Relaxed structures: ScSe2

Films of ScSe2 with (001) faces were cut to different thicknesses. Each has the bulk's composition, and bare surfaces. The in-plane lattice was held at the bulk's, and all atoms relaxed.

ScSe2 (C2/m), relaxed in HSE06:
{"group": "C2/m", "cell": {"a": 14.313, "b": 3.882, "c": 5.373, "beta": 100.14}, "sites": [["Sc", "4i", 0.1758, 0, 0.214], ["Se", "4i", 0.0415, 0.5, 0.211], ["Se", "4i", 0.1882, 0, 0.7214]]}

ScSe2 (C2/m), relaxed in r2SCAN+rVV10:
{"group": "C2/m", "cell": {"a": 14.061, "b": 3.868, "c": 5.343, "beta": 99.06}, "sites": [["Sc", "4i", 0.1759, 0, 0.2198], ["Se", "4i", 0.039, 0.5, 0.2141], ["Se", "4i", 0.1855, 0, 0.7241]]}

The (001) surface of ScSe2 (C2/m), 5.2 Å film, relaxed in HSE06:
6
Lattice="3.8818 0 0 -1.9409 7.1555 0 0 0 15.8857" pbc="T T F"
Se 0 3.07 6.346
Se 0 6.838 6.869
Sc 1.941 4.223 7.732
Sc 0 1.235 8.153
Se 0 5.775 9.017
Se 1.941 2.388 9.54

The (001) surface of ScSe2 (C2/m), 5.2 Å film, relaxed in PBEsol:
6
Lattice="3.8187 0 0 -1.9094 6.9594 0 0 0 15.8857" pbc="T T F"
Se 0 2.92 6.359
Se 0 6.583 6.833
Sc 1.909 4.17 7.655
Sc 0 1.138 8.231
Se 0 5.684 9.053
Se 1.909 2.388 9.527

The (001) surface of ScSe2 (C2/m), 5.2 Å film, relaxed in r2SCAN:
6
Lattice="3.8921 0 0 -1.946 7.126 0 0 0 15.8857" pbc="T T F"
Se 0 3.041 6.353
Se 0 6.797 6.859
Sc 1.946 4.223 7.713
Sc 0 1.212 8.173
Se 0 5.765 9.026
Se 1.946 2.394 9.533

The (001) surface of ScSe2 (C2/m), 5.2 Å film, relaxed in r2SCAN+rVV10:
6
Lattice="3.868 0 0 -1.934 7.031 0 0 0 15.8857" pbc="T T F"
Se 0 2.974 6.351
Se 0 6.682 6.846
Sc 1.934 4.191 7.679
Sc 0 1.172 8.206
Se 0 5.712 9.04
Se 1.934 2.389 9.535

The (001) surface of ScSe2 (C2/m), 10.4 Å film, relaxed in HSE06:
12
Lattice="3.8818 0 0 -1.9409 7.1555 0 0 0 21.1099" pbc="T T F"
Se 0 2.668 6.443
Se 0 6.206 6.479
Sc 1.941 4.353 7.115
Se 0 6.953 8.732
Sc 0 1.736 8.875
Se 1.941 3.526 9.573
Se 0 1.083 11.537
Sc 1.941 2.873 12.235
Se 0 4.811 12.378
Sc 0 0.256 13.995
Se 0 5.559 14.631
Se 1.941 1.941 14.667

The (001) surface of ScSe2 (C2/m), 10.4 Å film, relaxed in PBEsol:
12
Lattice="3.8187 0 0 -1.9094 6.9594 0 0 0 21.1099" pbc="T T F"
Se 0 6.479 6.164
Se 0 3.092 6.646
Sc 1.909 4.852 7.31
Se 0 6.863 8.504
Sc 0 1.984 8.933
Se 1.909 3.658 9.747
Se 0 0.825 11.363
Sc 1.909 2.499 12.177
Se 0 4.58 12.606
Sc 1.909 6.59 13.8
Se 1.909 1.391 14.464
Se 0 4.964 14.946

The (001) surface of ScSe2 (C2/m), 10.4 Å film, relaxed in r2SCAN:
12
Lattice="3.8921 0 0 -1.946 7.126 0 0 0 21.1099" pbc="T T F"
Se 0 6.48 6.216
Se 0 3.037 6.566
Sc 1.946 4.77 7.233
Se 0 6.997 8.533
Sc 0 1.918 8.885
Se 1.946 3.622 9.665
Se 0 0.968 11.445
Sc 1.946 2.672 12.225
Se 0 4.719 12.577
Sc 1.946 6.946 13.877
Se 1.946 1.553 14.544
Se 0 5.236 14.894

The (001) surface of ScSe2 (C2/m), 10.4 Å film, relaxed in r2SCAN+rVV10:
12
Lattice="3.868 0 0 -1.934 7.031 0 0 0 21.1099" pbc="T T F"
Se 0 6.496 6.164
Se 0 3.067 6.602
Sc 1.934 4.822 7.255
Se 0 6.909 8.499
Sc 0 1.949 8.906
Se 1.934 3.637 9.701
Se 0 0.892 11.409
Sc 1.934 2.58 12.204
Se 0 4.651 12.611
Sc 1.934 6.738 13.855
Se 1.934 1.462 14.508
Se 0 5.064 14.946

The (001) surface of ScSe2 (C2/m), 15.7 Å film, relaxed in HSE06:
18
Lattice="3.8818 0 0 -1.9409 7.1555 0 0 0 26.3341" pbc="T T F"
Se 0 2.603 6.4
Se 0 6.199 6.506
Sc 1.941 4.298 7.013
Se 0 6.959 8.759
Sc 0 1.734 8.881
Se 1.941 3.556 9.47
Se 0 1.281 11.63
Sc 1.941 3.138 12.126
Se 0 5.048 12.06
Sc 0 0.623 14.208
Se 0 5.868 14.274
Se 1.941 2.479 14.704
Se 0 0.204 16.864
Sc 1.941 2.027 17.453
Se 0 3.957 17.575
Sc 1.941 6.618 19.321
Se 0 4.717 19.828
Se 1.941 1.157 19.935

The (001) surface of ScSe2 (C2/m), 15.7 Å film, relaxed in PBEsol:
18
Lattice="3.8187 0 0 -1.9094 6.9594 0 0 0 26.3341" pbc="T T F"
Se 0 6.501 6.27
Se 0 3.015 6.61
Sc 1.909 4.768 7.238
Se 0 6.756 8.64
Sc 0 1.875 8.925
Se 1.909 3.585 9.581
Se 0 1.153 11.597
Sc 1.909 3.012 12.144
Se 0 4.906 12.052
Sc 0 0.645 14.19
Se 0 5.711 14.282
Se 1.909 2.504 14.737
Se 0 0.073 16.753
Sc 1.909 1.782 17.409
Se 0 3.861 17.694
Sc 1.909 5.849 19.096
Se 1.909 0.642 19.724
Se 0 4.116 20.064

The (001) surface of ScSe2 (C2/m), 15.7 Å film, relaxed in r2SCAN:
18
Lattice="3.8921 0 0 -1.946 7.126 0 0 0 26.3341" pbc="T T F"
Se 0 2.594 6.413
Se 0 6.19 6.469
Sc 1.946 4.299 7.017
Se 0 6.911 8.742
Sc 0 1.719 8.889
Se 1.946 3.544 9.47
Se 0 1.249 11.632
Sc 1.946 3.116 12.117
Se 0 5.024 12.056
Sc 0 0.629 14.217
Se 0 5.847 14.278
Se 1.946 2.496 14.702
Se 0 0.201 16.864
Sc 1.946 2.026 17.445
Se 0 3.96 17.592
Sc 1.946 6.572 19.318
Se 1.946 1.151 19.921
Se 0 4.681 19.865

The (001) surface of ScSe2 (C2/m), 15.7 Å film, relaxed in r2SCAN+rVV10:
18
Lattice="3.868 0 0 -1.934 7.031 0 0 0 26.3341" pbc="T T F"
Se 0 6.274 6.357
Se 0 2.708 6.478
Sc 1.934 4.436 7.081
Se 0 6.79 8.687
Sc 0 1.738 8.903
Se 1.934 3.524 9.504
Se 0 1.193 11.623
Sc 1.934 3.064 12.119
Se 0 4.967 12.052
Sc 0 0.631 14.215
Se 0 5.759 14.282
Se 1.934 2.502 14.711
Se 0 0.171 16.83
Sc 1.934 1.957 17.431
Se 0 3.936 17.647
Sc 1.934 6.29 19.253
Se 1.934 0.987 19.856
Se 0 4.452 19.977

The (001) surface of ScSe2 (C2/m), 20.9 Å film, relaxed in HSE06:
24
Lattice="3.8818 0 0 -1.9409 7.1555 0 0 0 31.5583" pbc="T T F"
Se 0 2.639 6.367
Se 0 6.244 6.483
Sc 1.941 4.337 6.968
Se 0 7.01 8.733
Sc 0 1.782 8.859
Se 1.941 3.615 9.427
Se 0 1.345 11.613
Se 0 5.129 12.019
Sc 1.941 3.208 12.07
Sc 0 0.691 14.218
Se 0 5.938 14.24
Se 1.941 2.56 14.639
Se 0 0.352 16.92
Sc 1.941 2.221 17.34
Se 0 4.129 17.319
Se 0 4.938 19.54
Sc 1.941 6.859 19.488
Se 1.941 1.567 19.945
Se 1.941 6.452 22.132
Sc 1.941 1.13 22.7
Se 0 3.057 22.826
Sc 1.941 5.73 24.591
Se 0 3.823 25.076
Se 1.941 0.272 25.191

The (001) surface of ScSe2 (C2/m), 20.9 Å film, relaxed in PBEsol:
24
Lattice="3.8187 0 0 -1.9094 6.9594 0 0 0 31.5583" pbc="T T F"
Se 0 6.549 6.259
Se 0 3.055 6.615
Sc 1.909 4.815 7.221
Se 0 6.811 8.629
Sc 0 1.924 8.94
Se 1.909 3.65 9.568
Se 0 1.202 11.615
Sc 1.909 3.068 12.107
Se 0 4.982 12.054
Sc 0 0.682 14.243
Se 0 5.745 14.306
Se 1.909 2.56 14.667
Se 0 0.272 16.891
Sc 1.909 2.15 17.315
Se 0 4.047 17.252
Se 0 4.809 19.504
Sc 1.909 6.723 19.452
Se 1.909 1.63 19.944
Se 1.909 6.141 21.991
Sc 1.909 0.907 22.618
Se 0 2.98 22.929
Sc 1.909 4.976 24.337
Se 0 6.736 24.944
Se 0 3.242 25.299

The (001) surface of ScSe2 (C2/m), 20.9 Å film, relaxed in r2SCAN:
24
Lattice="3.8921 0 0 -1.946 7.126 0 0 0 31.5583" pbc="T T F"
Se 0 2.604 6.378
Se 0 6.209 6.447
Sc 1.946 4.311 6.968
Se 0 6.94 8.717
Sc 0 1.744 8.866
Se 1.946 3.581 9.423
Se 0 1.297 11.615
Se 0 5.09 12.012
Sc 1.946 3.169 12.058
Sc 0 0.681 14.23
Se 0 5.9 14.24
Se 1.946 2.559 14.634
Se 0 0.341 16.925
Sc 1.946 2.219 17.329
Se 0 4.126 17.318
Se 0 4.936 19.546
Sc 1.946 6.856 19.501
Se 1.946 1.602 19.943
Se 1.946 6.444 22.135
Sc 1.946 1.156 22.692
Se 0 3.085 22.841
Sc 1.946 5.714 24.59
Se 0 3.817 25.112
Se 1.946 0.296 25.18

The (001) surface of ScSe2 (C2/m), 20.9 Å film, relaxed in r2SCAN+rVV10:
24
Lattice="3.868 0 0 -1.934 7.031 0 0 0 31.5583" pbc="T T F"
Se 0 2.57 6.422
Se 0 6.174 6.414
Sc 1.934 4.292 6.998
Se 0 6.782 8.723
Sc 0 1.696 8.897
Se 1.934 3.525 9.447
Se 0 1.223 11.626
Se 0 5.021 12.011
Sc 1.934 3.102 12.057
Sc 0 0.659 14.246
Se 0 5.785 14.255
Se 1.934 2.543 14.635
Se 0 0.318 16.924
Sc 1.934 2.202 17.312
Se 0 4.107 17.303
Se 0 4.871 19.547
Sc 1.934 6.79 19.501
Se 1.934 1.638 19.932
Se 1.934 6.367 22.111
Sc 1.934 1.165 22.661
Se 0 3.11 22.835
Sc 1.934 5.6 24.56
Se 1.934 0.291 25.136
Se 0 3.718 25.144
